Relaxed structures: Mn2CoAl

Biaxial strain was applied to Mn2CoAl in the (110) plane. Positive strain is tensile. The atoms and the rest of the lattice relaxed, so that the only stress is the imposed one.

Mn2CoAl (F-43m), spin-polarized, relaxed in r2SCAN (VASP):
{"group": "F-43m", "cell": {"a": 5.907}, "sites": [["Al", "4c", 0.25, 0.25, 0.25], ["Co", "4b", 0, 0, 0.5], ["Mn", "4a", 0, 0, 0], ["Mn", "4d", 0.25, 0.25, 0.75]]}

Mn2CoAl (F-43m), spin-polarized, relaxed in N12 (VASP) (doubtful):
{"group": "F-43m", "cell": {"a": 5.622}, "sites": [["Al", "4d", 0.25, 0.25, 0.75], ["Co", "4b", 0, 0, 0.5], ["Mn", "4a", 0, 0, 0], ["Mn", "4c", 0.25, 0.25, 0.25]]}

Mn2CoAl (F-43m), -1.5% biaxial strain in the (110) plane, spin-polarized, relaxed in r2SCAN (VASP):
{"group": "Imm2", "cell": {"a": 4.114, "b": 4.22, "c": 5.818}, "sites": [["Al", "2b", 0, 0.5, 0.2475], ["Co", "2a", 0, 0, 0.5002], ["Mn", "2a", 0, 0, 0.9996], ["Mn", "2b", 0, 0.5, 0.7527]]}

Mn2CoAl (F-43m), -1.5% biaxial strain in the (110) plane, spin-polarized, relaxed in PBEsol (VASP) (doubtful):
{"group": "Imm2", "cell": {"a": 3.932, "b": 4.023, "c": 5.561}, "sites": [["Al", "2b", 0, 0.5, 0.7504], ["Co", "2a", 0, 0, 0.4998], ["Mn", "2a", 0, 0, 0.9986], ["Mn", "2b", 0, 0.5, 0.2512]]}

Mn2CoAl (F-43m), -0.75% biaxial strain in the (110) plane, spin-polarized, relaxed in r2SCAN (VASP):
{"group": "Imm2", "cell": {"a": 4.145, "b": 4.2, "c": 5.862}, "sites": [["Al", "2b", 0, 0.5, 0.7514], ["Co", "2a", 0, 0, 0.4999], ["Mn", "2a", 0, 0, 0.0002], ["Mn", "2b", 0, 0.5, 0.2485]]}

Mn2CoAl (F-43m), -0.75% biaxial strain in the (110) plane, spin-polarized, relaxed in PBEsol (VASP) (doubtful):
{"group": "Imm2", "cell": {"a": 3.962, "b": 4.007, "c": 5.603}, "sites": [["Al", "2b", 0, 0.5, 0.7502], ["Co", "2a", 0, 0, 0.4999], ["Mn", "2a", 0, 0, 0.9993], ["Mn", "2b", 0, 0.5, 0.2506]]}

Mn2CoAl (F-43m), -0.75% biaxial strain in the (110) plane, spin-polarized, relaxed in N12 (VASP) (doubtful):
{"group": "Imm2", "cell": {"a": 3.945, "b": 3.993, "c": 5.58}, "sites": [["Al", "2b", 0, 0.5, 0.7502], ["Co", "2a", 0, 0, 0.5002], ["Mn", "2a", 0, 0, 0.9991], ["Mn", "2b", 0, 0.5, 0.2505]]}

Mn2CoAl (F-43m), +0.75% biaxial strain in the (110) plane, spin-polarized, relaxed in r2SCAN (VASP):
{"group": "Imm2", "cell": {"a": 4.155, "b": 4.208, "c": 5.951}, "sites": [["Al", "2b", 0, 0.5, 0.7514], ["Co", "2a", 0, 0, 0.4999], ["Mn", "2a", 0, 0, 0.0003], ["Mn", "2b", 0, 0.5, 0.2485]]}

Mn2CoAl (F-43m), +0.75% biaxial strain in the (110) plane, spin-polarized, relaxed in PBEsol (VASP) (doubtful):
{"group": "Imm2", "cell": {"a": 3.977, "b": 4.022, "c": 5.688}, "sites": [["Al", "2b", 0, 0.5, 0.7502], ["Co", "2a", 0, 0, 0.4999], ["Mn", "2a", 0, 0, 0.9993], ["Mn", "2b", 0, 0.5, 0.2506]]}

Mn2CoAl (F-43m), +0.75% biaxial strain in the (110) plane, spin-polarized, relaxed in N12 (VASP) (doubtful):
{"group": "Imm2", "cell": {"a": 3.958, "b": 4.005, "c": 5.664}, "sites": [["Al", "2b", 0, 0.5, 0.7502], ["Co", "2a", 0, 0, 0.5002], ["Mn", "2a", 0, 0, 0.9991], ["Mn", "2b", 0, 0.5, 0.2505]]}

Mn2CoAl (F-43m), +1.5% biaxial strain in the (110) plane, spin-polarized, relaxed in r2SCAN (VASP):
{"group": "Imm2", "cell": {"a": 4.133, "b": 4.239, "c": 5.995}, "sites": [["Al", "2b", 0, 0.5, 0.7528], ["Co", "2a", 0, 0, 0.4998], ["Mn", "2a", 0, 0, 0.0006], ["Mn", "2b", 0, 0.5, 0.2469]]}

Mn2CoAl (F-43m), +1.5% biaxial strain in the (110) plane, spin-polarized, relaxed in PBEsol (VASP) (doubtful):
{"group": "Imm2", "cell": {"a": 3.962, "b": 4.052, "c": 5.73}, "sites": [["Al", "2b", 0, 0.5, 0.7504], ["Co", "2a", 0, 0, 0.4999], ["Mn", "2a", 0, 0, 0.9986], ["Mn", "2b", 0, 0.5, 0.2512]]}

Mn2CoAl (F-43m), +1.5% biaxial strain in the (110) plane, spin-polarized, relaxed in N12 (VASP) (doubtful):
{"group": "Imm2", "cell": {"a": 3.94, "b": 4.035, "c": 5.706}, "sites": [["Al", "2b", 0, 0.5, 0.7503], ["Co", "2a", 0, 0, 0.5005], ["Mn", "2a", 0, 0, 0.9982], ["Mn", "2b", 0, 0.5, 0.251]]}

Mn2CoAl (F-43m), +1.5% biaxial strain in the (110) plane, other dimensions held, spin-polarized, relaxed in r2SCAN (VASP):
{"group": "Imm2", "cell": {"a": 4.177, "b": 4.239, "c": 5.995}, "sites": [["Al", "2b", 0, 0.5, 0.7516], ["Co", "2a", 0, 0, 0.5], ["Mn", "2a", 0, 0, 0.0002], ["Mn", "2b", 0, 0.5, 0.2482]]}

Mn2CoAl (F-43m), +1.5% biaxial strain in the (110) plane, other dimensions held, spin-polarized, relaxed in PBEsol (VASP) (doubtful):
{"group": "Imm2", "cell": {"a": 3.992, "b": 4.052, "c": 5.73}, "sites": [["Al", "2b", 0, 0.5, 0.7502], ["Co", "2a", 0, 0, 0.4999], ["Mn", "2a", 0, 0, 0.999], ["Mn", "2b", 0, 0.5, 0.2508]]}

Mn2CoAl (F-43m), +1.5% biaxial strain in the (110) plane, other dimensions held, spin-polarized, relaxed in N12 (VASP) (doubtful):
{"group": "Imm2", "cell": {"a": 3.975, "b": 4.035, "c": 5.706}, "sites": [["Al", "2b", 0, 0.5, 0.7502], ["Co", "2a", 0, 0, 0.5003], ["Mn", "2a", 0, 0, 0.9988], ["Mn", "2b", 0, 0.5, 0.2507]]}
